Relaxed structures: Zn2SeTe

One point defect at a time was put into Zn2SeTe: Zn vacancy (site 2 of 8); Te vacancy (site 1 of 4). The perfect cell has 48 atoms. Its lattice was held, and the atoms relaxed.

Zn2SeTe (R3m), relaxed in r2SCAN:
{"group": "R3m", "cell": {"a": 4.171, "c": 81.584}, "sites": [["Se", "3a", 0, 0, 0.2837], ["Se", "3a", 0, 0, 0.4062], ["Se", "3a", 0, 0, 0.6561], ["Se", "3a", 0, 0, 0.7786], ["Te", "3a", 0, 0, 0.0314], ["Te", "3a", 0, 0, 0.1539], ["Te", "3a", 0, 0, 0.5314], ["Te", "3a", 0, 0, 0.9089], ["Zn", "3a", 0, 0, 0.0638], ["Zn", "3a", 0, 0, 0.1862], ["Zn", "3a", 0, 0, 0.3138], ["Zn", "3a", 0, 0, 0.4363], ["Zn", "3a", 0, 0, 0.5636], ["Zn", "3a", 0, 0, 0.6862], ["Zn", "3a", 0, 0, 0.8087], ["Zn", "3a", 0, 0, 0.9413]]}

A neutral Zn vacancy (site 2 of 8) in Zn2SeTe (R3m), 48-atom cell, relaxed in r2SCAN:
47
Lattice="-6.2568 -3.6123 0 6.2568 -3.6123 0 2.0856 1.2041 27.1947" pbc="T T T"
Zn -4.245 -2.451 1.625
Zn 4.244 -2.45 1.625
Zn 0 -2.324 1.625
Te -2.086 -3.612 2.592
Te 2.086 -3.612 2.592
Te 0 0 2.8
Zn -2.086 -3.613 5.352
Zn 2.085 -3.613 5.352
Se -0.001 -4.782 5.89
Se -2.118 -1.223 5.89
Se 2.115 -1.222 5.89
Zn -0.001 -4.81 8.29
Zn -2.092 -1.208 8.29
Zn 2.09 -1.208 8.29
Se -4.181 -2.414 9.103
Se -0.001 -2.398 9.102
Se 4.179 -2.414 9.102
Zn -4.174 -2.41 11.507
Zn 0 -2.405 11.507
Zn 4.174 -2.41 11.507
Te -2.086 -3.613 12.539
Te 2.085 -3.612 12.539
Te 0 0 12.546
Zn -2.085 -3.612 15.153
Zn 2.086 -3.612 15.153
Zn 0 0 15.159
Te 0 -4.815 16.155
Te -2.086 -1.205 16.155
Te 2.087 -1.204 16.155
Zn 0.001 -4.816 18.789
Zn -2.086 -1.204 18.789
Zn 2.087 -1.203 18.789
Te -4.171 -2.408 19.768
Te 0.001 -2.408 19.766
Te 4.172 -2.408 19.766
Zn -4.171 -2.408 22.431
Zn 0.001 -2.408 22.427
Zn 4.172 -2.408 22.427
Se -2.083 -3.613 23.155
Se 2.086 -3.61 23.155
Se -0.001 0 23.155
Zn -2.085 -3.612 25.635
Zn 2.086 -3.612 25.635
Zn 0 0 25.635
Se 0.005 -4.819 26.353
Se -2.09 -1.207 26.353
Se 2.086 -1.198 26.353

A neutral Zn vacancy (site 2 of 8) in Zn2SeTe (R3m), 48-atom cell, relaxed in PBEsol:
47
Lattice="-6.2135 -3.5873 0 6.2135 -3.5873 0 2.0712 1.1958 27.0122" pbc="T T T"
Zn -4.233 -2.444 1.652
Zn 4.231 -2.443 1.653
Zn 0 -2.289 1.653
Te -2.072 -3.587 2.59
Te 2.071 -3.588 2.59
Te 0 0 2.885
Zn -2.072 -3.588 5.311
Zn 2.071 -3.588 5.311
Se -0.001 -4.785 5.806
Se -2.071 -1.196 5.806
Se 2.069 -1.195 5.806
Zn -0.001 -4.782 8.202
Zn -2.074 -1.198 8.202
Zn 2.072 -1.197 8.202
Se -4.148 -2.395 9.009
Se -0.001 -2.387 9.008
Se 4.146 -2.395 9.008
Zn -4.143 -2.392 11.406
Zn 0 -2.39 11.406
Zn 4.143 -2.392 11.406
Te -2.071 -3.587 12.439
Te 2.071 -3.587 12.439
Te 0 0 12.442
Zn -2.071 -3.587 15.039
Zn 2.072 -3.587 15.039
Zn 0 0 15.041
Te 0.001 -4.783 16.042
Te -2.071 -1.196 16.042
Te 2.072 -1.195 16.042
Zn 0.002 -4.783 18.66
Zn -2.072 -1.196 18.66
Zn 2.072 -1.194 18.66
Te -4.142 -2.391 19.645
Te 0.001 -2.391 19.638
Te 4.143 -2.391 19.638
Zn -4.142 -2.391 22.294
Zn 0.001 -2.391 22.285
Zn 4.143 -2.391 22.285
Se -2.068 -3.589 23.017
Se 2.072 -3.584 23.017
Se -0.002 -0.001 23.017
Zn -2.068 -3.589 25.487
Zn 2.072 -3.584 25.487
Zn -0.002 -0.001 25.488
Se 0.01 -4.788 26.209
Se -2.08 -1.201 26.208
Se 2.072 -1.184 26.209

A neutral Te vacancy (site 1 of 4) in Zn2SeTe (R3m), 48-atom cell, relaxed in r2SCAN:
47
Lattice="-6.2568 -3.6123 0 6.2568 -3.6123 0 2.0856 1.2041 27.1947" pbc="T T T"
Zn -5.334 -3.08 1.563
Zn 4.428 -2.452 1.643
Zn 0.091 -2.164 1.643
Te 2.151 -3.666 2.442
Te -2.099 -3.528 2.442
Zn -1.992 -3.582 5.014
Zn 2.158 -3.547 5.014
Zn 0.073 0.042 5.603
Se 0.079 -4.767 5.89
Se -2.02 -1.166 5.879
Se 2.168 -1.161 5.89
Zn 0.058 -4.766 8.369
Zn -2.042 -1.179 8.359
Zn 2.158 -1.179 8.369
Se -4.118 -2.378 9.104
Se 0.055 -2.37 9.103
Se 4.232 -2.379 9.103
Zn -4.13 -2.384 11.569
Zn 0.041 -2.384 11.568
Zn 4.213 -2.385 11.568
Te -2.046 -3.59 12.54
Te 2.125 -3.589 12.54
Te 0.04 0.023 12.542
Zn -2.065 -3.601 15.186
Zn 2.106 -3.6 15.186
Zn 0.019 0.011 15.188
Te 0.019 -4.806 16.159
Te -2.069 -1.194 16.16
Te 2.104 -1.193 16.159
Zn 0.001 -4.817 18.804
Zn -2.091 -1.207 18.806
Zn 2.085 -1.203 18.804
Te -4.177 -2.412 19.786
Te -0.003 -2.408 19.772
Te 4.17 -2.411 19.772
Zn -0.023 -2.413 22.432
Zn 4.155 -2.426 22.432
Zn -4.202 -2.426 22.453
Se -2.102 -3.63 23.159
Se 2.063 -3.618 23.159
Se -0.037 -0.021 23.203
Zn 2.075 -3.658 25.625
Zn -2.13 -3.599 25.625
Zn -0.055 -0.032 25.693
Se -0.015 -4.837 26.367
Se 2.06 -1.207 26.367
Se -2.175 -1.256 26.457

A neutral Te vacancy (site 1 of 4) in Zn2SeTe (R3m), 48-atom cell, relaxed in PBEsol:
47
Lattice="-6.2135 -3.5873 0 6.2135 -3.5873 0 2.0712 1.1958 27.0122" pbc="T T T"
Zn -5.051 -2.916 1.67
Zn 4.514 -2.503 1.662
Zn 0.089 -2.014 1.662
Te 2.111 -3.66 2.393
Te -2.114 -3.517 2.393
Zn -2.03 -3.572 4.961
Zn 2.105 -3.559 4.961
Zn 0.035 0.02 5.496
Se 0.035 -4.75 5.82
Se -2.048 -1.183 5.819
Se 2.117 -1.183 5.82
Zn 0.025 -4.757 8.29
Zn -2.054 -1.186 8.288
Zn 2.106 -1.187 8.29
Se -4.12 -2.379 9.025
Se 0.025 -2.374 9.026
Se 4.17 -2.379 9.026
Zn -4.124 -2.381 11.477
Zn 0.018 -2.381 11.478
Zn 4.16 -2.381 11.478
Te -2.053 -3.577 12.452
Te 2.089 -3.577 12.452
Te 0.017 0.01 12.452
Zn -2.06 -3.581 15.079
Zn 2.082 -3.581 15.079
Zn 0.01 0.006 15.08
Te 0.011 -4.778 16.053
Te -2.062 -1.191 16.054
Te 2.081 -1.189 16.053
Zn 0.007 -4.782 18.68
Zn -2.072 -1.196 18.682
Zn 2.075 -1.19 18.68
Te 0.003 -2.389 19.647
Te 4.147 -2.39 19.647
Te -4.141 -2.391 19.665
Zn -4.152 -2.397 22.317
Zn -0.004 -2.389 22.291
Zn 4.142 -2.397 22.291
Se -2.067 -3.594 23.024
Se 2.067 -3.58 23.024
Se -0.017 -0.01 23.052
Zn -2.087 -3.564 25.483
Zn 2.083 -3.613 25.483
Zn -0.026 -0.015 25.525
Se 0.016 -4.797 26.219
Se 2.067 -1.175 26.219
Se -2.123 -1.226 26.295
